Relaxed structures: FeCoB2

In FeCoB2, every Co atom was replaced by Ni or Pt. Each began in the structure of FeCoB2, and the atoms and the lattice relaxed within its symmetry.

FeNiB2 (Amm2), spin-polarized, relaxed in PBEsol (GPAW):
{"group": "Amm2", "cell": {"a": 2.99, "b": 2.868, "c": 7.283}, "sites": [["B", "2a", 0, 0, 0.4291], ["B", "2b", 0.5, 0, 0.572], ["Fe", "2a", 0, 0, 0.142], ["Ni", "2b", 0.5, 0, 0.8569]]}

FePtB2 (Amm2), spin-polarized, relaxed in PBEsol (GPAW):
{"group": "Amm2", "cell": {"a": 3.162, "b": 3.114, "c": 7.507}, "sites": [["B", "2a", 0, 0, 0.4355], ["B", "2b", 0.5, 0, 0.5713], ["Fe", "2a", 0, 0, 0.1406], ["Pt", "2b", 0.5, 0, 0.8526]]}

FePtB2 (Amm2), held on the lattice of FeCoB2, spin-polarized, relaxed in PBEsol (GPAW):
{"group": "Amm2", "cell": {"a": 3.001, "b": 2.83, "c": 7.255}, "sites": [["B", "2a", 0, 0, 0.4366], ["B", "2b", 0.5, 0, 0.5747], ["Fe", "2a", 0, 0, 0.1372], ["Pt", "2b", 0.5, 0, 0.8515]]}
